Relaxed structures: Sr2Rh4ZnSn3

The amount of Al in Sr2Rh4ZnSn3 was varied, by putting it in place of one Sn atom (5-fold site) in cells of 40 and 20 atoms. In each cell the atoms and the lattice relaxed.

Sr2Rh4ZnSn3 (P-4m2), relaxed in PBEsol (our DFT code):
{"group": "P-4m2", "cell": {"a": 4.432, "c": 10.66}, "sites": [["Rh", "1a", 0, 0, 0], ["Rh", "1b", 0.5, 0.5, 0], ["Rh", "2g", 0, 0.5, 0.6253], ["Sn", "1d", 0, 0, 0.5], ["Sn", "2g", 0, 0.5, 0.8705], ["Sr", "2g", 0, 0.5, 0.251], ["Zn", "1c", 0.5, 0.5, 0.5]]}

Sr2Rh4ZnSn3 (P-4m2), relaxed in HSE06 (our DFT code):
{"group": "P-4m2", "cell": {"a": 4.49, "c": 10.571}, "sites": [["Rh", "1a", 0, 0, 0], ["Rh", "1b", 0.5, 0.5, 0], ["Rh", "2g", 0, 0.5, 0.6247], ["Sn", "1d", 0, 0, 0.5], ["Sn", "2g", 0, 0.5, 0.8728], ["Sr", "2g", 0, 0.5, 0.2496], ["Zn", "1c", 0.5, 0.5, 0.5]]}

Sr2Rh4ZnSn3 (P-4m2), relaxed in rev-vdW-DF2 (CP2K):
{"group": "P-4m2", "cell": {"a": 4.515, "c": 10.88}, "sites": [["Rh", "1a", 0, 0, 0], ["Rh", "1b", 0.5, 0.5, 0], ["Rh", "2g", 0, 0.5, 0.6245], ["Sn", "1d", 0, 0, 0.5], ["Sn", "2g", 0, 0.5, 0.8696], ["Sr", "2g", 0, 0.5, 0.2523], ["Zn", "1c", 0.5, 0.5, 0.5]]}

Al substituting for Sn (5-fold site) in Sr2Rh4ZnSn3 (P-4m2), 8.33% Al, relaxed in r2SCAN (our DFT code):
40
Lattice="0 8.9336 0 -8.9422 0 0 4.4711 4.4668 10.6101" pbc="T T T"
Sn -6.698 4.477 1.34
Sn -2.244 4.477 1.34
Sn -6.698 8.923 1.34
Sn -2.244 8.923 1.34
Sr -4.471 2.233 2.634
Sr 0 2.233 2.638
Sr -4.471 6.7 2.64
Sr 0 6.7 2.668
Rh -6.723 4.455 3.98
Rh -2.219 4.455 3.98
Rh -6.723 8.945 3.98
Rh -2.219 8.945 3.98
Sn -4.471 4.458 5.284
Zn -2.226 6.7 5.3
Zn 2.226 6.7 5.3
Sn -4.471 8.943 5.284
Zn -2.203 11.167 5.333
Zn 2.203 11.167 5.333
Sn 0 4.422 5.35
Sn 0 8.979 5.35
Rh -4.471 6.7 6.588
Rh 0 6.7 6.627
Rh -4.471 11.167 6.626
Rh 0 11.167 6.812
Sr -2.216 4.436 7.97
Sr 2.216 4.436 7.97
Sr -2.216 8.965 7.97
Sr 2.216 8.965 7.97
Sn -4.471 6.7 9.203
Sn 0 6.7 9.263
Sn -4.471 11.167 9.27
Al 0 11.167 9.359
Rh -4.471 4.485 10.598
Rh -2.251 6.7 10.595
Rh 2.251 6.7 10.595
Rh -4.471 8.915 10.598
Rh 0 8.997 10.559
Rh -2.168 11.167 10.557
Rh 2.168 11.167 10.557
Rh 0 13.337 10.559

Al substituting for Sn (5-fold site) in Sr2Rh4ZnSn3 (P-4m2), 8.33% Al, relaxed in PBEsol (our DFT code):
40
Lattice="0 8.8418 0 -8.8485 0 0 4.4242 4.4209 10.6061" pbc="T T T"
Sn -6.627 4.431 1.35
Sn -2.222 4.431 1.35
Sn -6.627 8.831 1.35
Sn -2.222 8.831 1.35
Sr -4.424 2.21 2.632
Sr 0 2.21 2.64
Sr -4.424 6.631 2.645
Sr 0 6.631 2.667
Rh -6.655 4.407 3.968
Rh -2.194 4.407 3.968
Rh -6.655 8.856 3.968
Rh -2.194 8.856 3.968
Sn -4.424 4.408 5.282
Sn 0 4.378 5.35
Zn -2.2 6.631 5.295
Zn 2.2 6.631 5.295
Sn -4.424 8.854 5.282
Sn 0 8.885 5.35
Zn -2.181 11.052 5.336
Zn 2.181 11.052 5.336
Rh -4.424 6.631 6.59
Rh 0 6.631 6.637
Rh -4.424 11.052 6.641
Rh 0 11.052 6.814
Sr -2.193 4.391 7.966
Sr 2.193 4.391 7.966
Sr -2.193 8.872 7.966
Sr 2.193 8.872 7.966
Sn -4.424 6.631 9.185
Sn 0 6.631 9.252
Sn -4.424 11.052 9.262
Al 0 11.052 9.336
Rh -4.424 4.443 10.594
Rh -2.231 6.631 10.591
Rh 2.231 6.631 10.591
Rh -4.424 8.82 10.594
Rh 0 8.905 10.554
Rh -2.146 11.052 10.553
Rh 2.146 11.052 10.553
Rh 0 13.2 10.554

Al substituting for Sn (5-fold site) in Sr2Rh4ZnSn3 (P-4m2), 8.33% Al, relaxed in HSE06 (our DFT code):
40
Lattice="0 8.9402 0 -8.949 0 0 4.4745 4.4701 10.5541" pbc="T T T"
Sn -6.702 4.482 1.317
Sn -2.247 4.482 1.317
Sn -6.702 8.929 1.317
Sn -2.247 8.929 1.317
Sr -4.475 2.235 2.609
Sr 0 2.235 2.614
Sr -4.475 6.705 2.61
Sr 0 6.705 2.648
Rh -6.731 4.457 3.948
Rh -2.219 4.457 3.948
Rh -6.731 8.953 3.948
Rh -2.219 8.953 3.948
Sn 0 4.422 5.328
Sn -4.475 4.465 5.251
Zn -2.228 6.705 5.274
Zn 2.228 6.705 5.274
Sn -4.475 8.945 5.251
Sn 0 8.988 5.328
Zn -2.199 11.175 5.305
Zn 2.199 11.175 5.305
Rh -4.475 6.705 6.565
Rh 0 6.705 6.603
Rh -4.475 11.175 6.591
Rh 0 11.175 6.802
Sr -2.219 4.438 7.938
Sr 2.219 4.438 7.938
Sr -2.219 8.972 7.938
Sr 2.219 8.972 7.938
Sn -4.475 6.705 9.173
Sn 0 6.705 9.226
Sn -4.475 11.175 9.226
Al 0 11.175 9.341
Rh -4.475 4.485 10.54
Rh -2.251 6.705 10.538
Rh 2.251 6.705 10.538
Rh -4.475 8.926 10.54
Rh 0 8.997 10.502
Rh -2.178 11.175 10.5
Rh 2.178 11.175 10.5
Rh 0 13.353 10.502

Al substituting for Sn (5-fold site) in Sr2Rh4ZnSn3 (P-4m2), 16.7% Al, relaxed in r2SCAN (our DFT code):
20
Lattice="-4.4714 4.4625 0 -4.4714 -4.4625 0 4.4714 0 10.5067" pbc="T T T"
Sn -6.707 0 1.307
Sn -2.236 0 1.307
Sr -4.471 -2.231 2.554
Sr -4.471 2.231 2.655
Rh -6.707 0 3.944
Rh -2.236 0 3.944
Zn -2.271 -2.231 5.275
Sn -4.471 -0.054 5.281
Sn 0 0.054 5.281
Zn -2.2 2.231 5.275
Rh 0 -2.231 6.534
Rh 0 2.231 6.739
Sr -2.236 0 7.904
Sr 2.236 0 7.904
Sn 0 -2.231 9.169
Al 0 2.231 9.246
Rh 0 0.072 10.442
Rh -2.165 2.231 10.438
Rh 2.165 2.231 10.438
Rh 0 4.39 10.442

Al substituting for Sn (5-fold site) in Sr2Rh4ZnSn3 (P-4m2), 16.7% Al, relaxed in PBEsol (our DFT code):
20
Lattice="-4.4255 4.4142 0 -4.4255 -4.4142 0 4.4255 0 10.5081" pbc="T T T"
Sn -6.638 0 1.32
Sn -2.213 0 1.32
Sr -4.426 -2.207 2.56
Sr -4.426 2.207 2.663
Rh -6.638 0 3.934
Rh -2.213 0 3.934
Zn -2.247 -2.207 5.278
Sn -4.426 -0.053 5.282
Sn 0 0.053 5.282
Zn -2.179 2.207 5.278
Rh 0 -2.207 6.548
Rh 0 2.207 6.743
Sr -2.213 0 7.901
Sr 2.213 0 7.901
Sn 0 -2.207 9.161
Al 0 2.207 9.226
Rh 0 0.072 10.445
Rh -2.143 2.207 10.439
Rh 2.143 2.207 10.439
Rh 0 4.343 10.445

Al substituting for Sn (5-fold site) in Sr2Rh4ZnSn3 (P-4m2), 16.7% Al, relaxed in HSE06 (our DFT code):
20
Lattice="-4.477 4.4685 0 -4.477 -4.4685 0 4.477 0 10.4409" pbc="T T T"
Sn -6.716 0 1.283
Sn -2.238 0 1.283
Sr -4.477 -2.234 2.519
Sr -4.477 2.234 2.628
Rh -6.716 0 3.911
Rh -2.239 0 3.911
Zn -2.279 -2.234 5.243
Sn -4.477 -0.06 5.247
Sn 0 0.06 5.247
Zn -2.198 2.234 5.243
Rh 0 -2.234 6.491
Rh 0 2.234 6.723
Sr -2.239 0 7.867
Sr 2.239 0 7.867
Sn 0 -2.234 9.113
Al 0 2.234 9.226
Rh 0 0.062 10.373
Rh -2.178 2.234 10.372
Rh 2.178 2.234 10.372
Rh 0 4.407 10.373

Al substituting for Sn (5-fold site) in Sr2Rh4ZnSn3 (P-4m2), 16.7% Al, relaxed in rev-vdW-DF2 (CP2K):
20
Lattice="-4.4971 4.4869 0 -4.4971 -4.4869 0 4.4971 0 10.7286" pbc="T T T"
Sn -6.746 0 1.353
Sn -2.249 0 1.353
Sr -4.497 -2.243 2.634
Sr -4.497 2.243 2.74
Rh -6.746 0 4.018
Rh -2.249 0 4.018
Zn -2.267 -2.243 5.386
Sn -4.497 -0.035 5.403
Sn 0 0.035 5.403
Zn -2.23 2.243 5.386
Rh 0 -2.243 6.742
Rh 0 2.243 6.863
Sr -2.249 0 8.059
Sr 2.249 0 8.059
Al 0 2.243 9.333
Sn 0 -2.243 9.426
Rh 0 0.148 10.644
Rh -2.103 2.243 10.639
Rh 2.103 2.243 10.639
Rh 0 4.339 10.644
